Relaxed structures: Mg6ZnIn2

Films of Mg6ZnIn2 with (10-10) faces were cut to different thicknesses. Each has the bulk's composition, and bare surfaces. Indices refer to the conventional cell of the ordered crystal (P-62m). The in-plane lattice was held at the bulk's, and all atoms relaxed.

Mg6ZnIn2 (P-62m), relaxed in r2SCAN+rVV10:
{"group": "P-62m", "cell": {"a": 8.079, "c": 3.382}, "sites": [["In", "2d", "1/3", "2/3", 0.5], ["Mg", "3f", 0, 0.6333, 0], ["Mg", "3g", 0, 0.2685, 0.5], ["Zn", "1a", 0, 0, 0]]}

The (10-10) surface of Mg6ZnIn2 (P-62m), 7.0 Å film, relaxed in r2SCAN:
9
Lattice="3.3977 0 0 0 8.0983 0 0 0 18.1455" pbc="T T F"
In 1.699 0.018 6.54
Mg 0 5.581 6.579
Mg 1.699 2.925 7.153
Mg 0 0.969 9.073
Zn 0 4.038 9.073
Mg 1.699 6.29 9.073
Mg 1.699 2.925 10.992
In 1.699 0.018 11.606
Mg 0 5.581 11.567

The (10-10) surface of Mg6ZnIn2 (P-62m), 7.0 Å film, relaxed in PBEsol:
9
Lattice="3.3925 0 0 0 8.0745 0 0 0 18.1455" pbc="T T F"
In 1.696 0.014 6.554
Mg 0 5.56 6.566
Mg 1.696 2.92 7.132
Mg 0 0.982 9.073
Zn 0 4.015 9.073
Mg 1.696 6.274 9.073
Mg 1.696 2.92 11.014
In 1.696 0.014 11.592
Mg 0 5.56 11.58

The (10-10) surface of Mg6ZnIn2 (P-62m), 7.0 Å film, relaxed in r2SCAN+rVV10:
9
Lattice="3.3816 0 0 0 8.0795 0 0 0 18.1455" pbc="T T F"
In 1.691 0.016 6.555
Mg 0 5.565 6.572
Mg 1.691 2.92 7.147
Mg 0 0.976 9.073
Zn 0 4.026 9.073
Mg 1.691 6.274 9.073
Mg 1.691 2.92 10.999
In 1.691 0.016 11.59
Mg 0 5.565 11.574

The (10-10) surface of Mg6ZnIn2 (P-62m), 14.0 Å film, relaxed in r2SCAN:
18
Lattice="3.3977 0 0 0 8.0983 0 0 0 25.1406" pbc="T T F"
In 1.699 0.025 6.615
Mg 0 5.593 6.553
Mg 1.699 2.967 7.093
Mg 0 1.06 9.026
Zn 0 4.029 9.041
Mg 1.699 6.229 9.078
Mg 1.699 2.941 10.921
In 1.699 8.081 11.406
Mg 0 5.518 11.652
Mg 0 1.469 13.489
In 1.699 4.032 13.734
Mg 1.699 6.99 14.22
Mg 1.699 2.179 16.062
Mg 0 5.109 16.114
Zn 0 8.078 16.099
Mg 1.699 7.016 18.048
In 1.699 4.074 18.525
Mg 0 1.544 18.588

The (10-10) surface of Mg6ZnIn2 (P-62m), 14.0 Å film, relaxed in PBEsol:
18
Lattice="3.3925 0 0 0 8.0745 0 0 0 25.1406" pbc="T T F"
Mg 0 5.572 6.548
In 1.696 0.023 6.632
Mg 1.696 2.956 7.08
Mg 0 1.059 9.033
Zn 0 4.012 9.036
Mg 1.696 6.212 9.079
Mg 1.696 2.934 10.922
In 1.696 8.062 11.415
Mg 0 5.506 11.65
Mg 0 1.468 13.491
In 1.696 4.025 13.725
Mg 1.696 6.972 14.219
Mg 1.696 2.175 16.062
Mg 0 5.096 16.107
Zn 0 8.049 16.104
Mg 1.696 6.993 18.061
In 1.696 4.06 18.509
Mg 0 1.535 18.593

The (10-10) surface of Mg6ZnIn2 (P-62m), 14.0 Å film, relaxed in r2SCAN+rVV10:
18
Lattice="3.3816 0 0 0 8.0795 0 0 0 25.1406" pbc="T T F"
In 1.691 0.025 6.632
Mg 0 5.577 6.551
Mg 1.691 2.96 7.095
Mg 0 1.06 9.035
Zn 0 4.018 9.051
Mg 1.691 6.216 9.082
Mg 1.691 2.934 10.93
In 1.691 8.063 11.407
Mg 0 5.505 11.652
Mg 0 1.465 13.488
In 1.691 4.023 13.733
Mg 1.691 6.973 14.21
Mg 1.691 2.176 16.059
Mg 0 5.1 16.106
Zn 0 8.058 16.09
Mg 1.691 7 18.045
In 1.691 4.064 18.508
Mg 0 1.537 18.589

The (10-10) surface of Mg6ZnIn2 (P-62m), 21.0 Å film, relaxed in r2SCAN:
27
Lattice="3.3977 0 0 0 8.0983 0 0 0 32.1357" pbc="T T F"
In 1.699 0.037 6.602
Mg 0 5.606 6.557
Mg 1.699 2.974 7.091
Mg 0 1.066 9.022
Zn 0 4.033 9.027
Mg 1.699 6.233 9.074
Mg 1.699 2.95 10.912
In 1.699 8.086 11.396
Mg 0 5.515 11.637
Mg 0 1.48 13.489
In 1.699 4.032 13.717
Mg 1.699 6.99 14.191
Mg 1.699 2.171 16.068
Mg 0 5.105 16.068
Zn 0 8.095 16.068
Mg 1.699 6.99 17.945
In 1.699 4.032 18.419
Mg 0 1.48 18.647
Mg 0 5.515 20.499
In 1.699 8.086 20.74
Mg 1.699 2.95 21.224
Mg 0 1.066 23.114
Zn 0 4.033 23.109
Mg 1.699 6.233 23.062
Mg 1.699 2.974 25.045
In 1.699 0.037 25.534
Mg 0 5.606 25.578

The (10-10) surface of Mg6ZnIn2 (P-62m), 21.0 Å film, relaxed in PBEsol:
27
Lattice="3.3925 0 0 0 8.0745 0 0 0 32.1357" pbc="T T F"
In 1.696 0.033 6.633
Mg 0 5.582 6.569
Mg 1.696 2.962 7.101
Mg 0 1.063 9.044
Zn 0 4.018 9.04
Mg 1.696 6.214 9.088
Mg 1.696 2.943 10.929
In 1.696 8.065 11.408
Mg 0 5.503 11.648
Mg 0 1.478 13.493
In 1.696 4.023 13.72
Mg 1.696 6.969 14.191
Mg 1.696 2.17 16.068
Mg 0 5.09 16.068
Zn 0 8.072 16.068
Mg 1.696 6.969 17.945
In 1.696 4.023 18.416
Mg 0 1.478 18.642
Mg 0 5.503 20.487
In 1.696 8.065 20.728
Mg 1.696 2.943 21.207
Mg 1.696 6.214 23.048
Mg 0 1.063 23.092
Zn 0 4.018 23.095
Mg 1.696 2.962 25.035
In 1.696 0.033 25.503
Mg 0 5.582 25.567

The (10-10) surface of Mg6ZnIn2 (P-62m), 21.0 Å film, relaxed in r2SCAN+rVV10:
27
Lattice="3.3816 0 0 0 8.0795 0 0 0 32.1357" pbc="T T F"
In 1.691 0.038 6.624
Mg 0 5.59 6.562
Mg 1.691 2.968 7.099
Mg 0 1.067 9.036
Zn 0 4.023 9.043
Mg 1.691 6.22 9.084
Mg 1.691 2.942 10.927
In 1.691 8.067 11.405
Mg 0 5.501 11.644
Mg 0 1.477 13.494
In 1.691 4.023 13.723
Mg 1.691 6.972 14.191
Mg 1.691 2.169 16.068
Mg 0 5.092 16.068
Zn 0 8.076 16.068
Mg 1.691 6.972 17.944
In 1.691 4.023 18.413
Mg 0 1.477 18.642
Mg 0 5.501 20.492
In 1.691 8.067 20.731
Mg 1.691 2.942 21.208
Mg 0 1.067 23.1
Zn 0 4.023 23.093
Mg 1.691 6.22 23.052
Mg 1.691 2.968 25.037
In 1.691 0.038 25.512
Mg 0 5.59 25.573
